Relaxed structures: Ge3C

In Ge3C, every Ge atom was replaced by Si or Sn. Each began in the structure of Ge3C, and the atoms and the lattice relaxed within its symmetry.

Ge3C (P-3m1), unstable to distortion according to a learned potential, relaxed in LDA (Quantum ESPRESSO):
{"group": "P-3m1", "cell": {"a": 3.698, "c": 12.061}, "sites": [["C", "2d", "1/3", "2/3", 0.9836], ["Ge", "2d", "1/3", "2/3", 0.2605], ["Ge", "2d", "1/3", "2/3", 0.4591], ["Ge", "2d", "1/3", "2/3", 0.8227]]}

Si3C (P-3m1), unstable to distortion according to a learned potential, relaxed in LDA (Quantum ESPRESSO):
{"group": "P-3m1", "cell": {"a": 3.551, "c": 11.701}, "sites": [["C", "2d", "1/3", "2/3", 0.981], ["Si", "2d", "1/3", "2/3", 0.2618], ["Si", "2d", "1/3", "2/3", 0.4594], ["Si", "2d", "1/3", "2/3", 0.8213]]}

Sn3C (P-3m1), unstable to distortion according to a learned potential, relaxed in LDA (Quantum ESPRESSO):
{"group": "P-3m1", "cell": {"a": 3.54, "c": 16.872}, "sites": [["C", "2d", "1/3", "2/3", 0.0755], ["Sn", "2d", "1/3", "2/3", 0.2496], ["Sn", "2d", "1/3", "2/3", 0.4303], ["Sn", "2d", "1/3", "2/3", 0.9142]]}

Si3C (P-3m1), held on the lattice of Ge3C, relaxed in LDA (Quantum ESPRESSO):
{"group": "P-3m1", "cell": {"a": 3.698, "c": 12.062}, "sites": [["C", "2d", "1/3", "2/3", 0.9781], ["Si", "2d", "1/3", "2/3", 0.2601], ["Si", "2d", "1/3", "2/3", 0.461], ["Si", "2d", "1/3", "2/3", 0.8192]]}
